Relaxed structures: SnO

In a sheet of SnO, every Sn atom was replaced by Ni or Ge. Each began in the structure of SnO, and the atoms and the in-plane lattice relaxed within its symmetry.

A sheet of SnO, relaxed in WC (GPAW):
4
Lattice="3.7718 0 0 0 3.7718 0 0 0 15.3199" pbc="T T F"
Sn 1.886 0 6.485
O 0 0 7.66
O 1.886 1.886 7.66
Sn 0 1.886 8.835

A sheet of NiO, spin-polarized, relaxed in WC (GPAW):
4
Lattice="3.7814 0 0 0 3.7814 0 0 0 15.2046" pbc="T T F"
O 0 0 7.602
Ni 1.891 0 7.592
Ni 0 1.891 7.613
O 1.891 1.891 7.602

A sheet of NiO, spin-polarized, relaxed in LDA (CP2K):
4
Lattice="3.7301 0 0 0 3.7301 0 0 0 15.2046" pbc="T T F"
O 0 0 7.602
Ni 1.865 0 7.593
Ni 0 1.865 7.612
O 1.865 1.865 7.602

A sheet of GeO, unstable to distortion according to a learned potential, relaxed in PBEsol (VASP):
4
Lattice="3.5636 0 0 0 3.5636 0 0 0 15.1644" pbc="T T F"
Ge 1.782 0 6.526
O 0 0 7.582
O 1.782 1.782 7.582
Ge 0 1.782 8.639

A sheet of GeO, unstable to distortion according to a learned potential, relaxed in WC (GPAW):
4
Lattice="3.566 0 0 0 3.566 0 0 0 15.1644" pbc="T T F"
Ge 1.783 0 6.528
O 0 0 7.582
O 1.783 1.783 7.582
Ge 0 1.783 8.636

A sheet of NiO, held on the lattice of SnO, spin-polarized, relaxed in PBEsol (GPAW) (doubtful):
4
Lattice="3.7693 0 0 0 3.7693 0 0 0 15.3199" pbc="T T F"
O 0 0 7.66
Ni 1.885 0 7.661
Ni 0 1.885 7.659
O 1.885 1.885 7.66

A sheet of NiO, held on the lattice of SnO, spin-polarized, relaxed in WC (GPAW) (doubtful):
4
Lattice="3.7717 0 0 0 3.7717 0 0 0 15.3199" pbc="T T F"
O 0 0 7.66
Ni 1.886 0 7.654
Ni 0 1.886 7.666
O 1.886 1.886 7.66
